Relaxed structures: Mn3IrN

In Mn3IrN, every N atom was replaced by C, O or P. Each began in the structure of Mn3IrN, and the atoms and the lattice relaxed within its symmetry.

Mn3IrC (P-4m2), held on the lattice of Mn3IrN, spin-polarized, relaxed in PBE (VASP):
{"group": "P-4m2", "cell": {"a": 3.865, "c": 7.716}, "sites": [["C", "2f", 0.5, 0.5, 0.25], ["Ir", "1a", 0, 0, 0], ["Ir", "1d", 0, 0, 0.5], ["Mn", "1b", 0.5, 0.5, 0], ["Mn", "1c", 0.5, 0.5, 0.5], ["Mn", "2g", 0, 0.5, 0.2658], ["Mn", "2g", 0, 0.5, 0.7654]]}
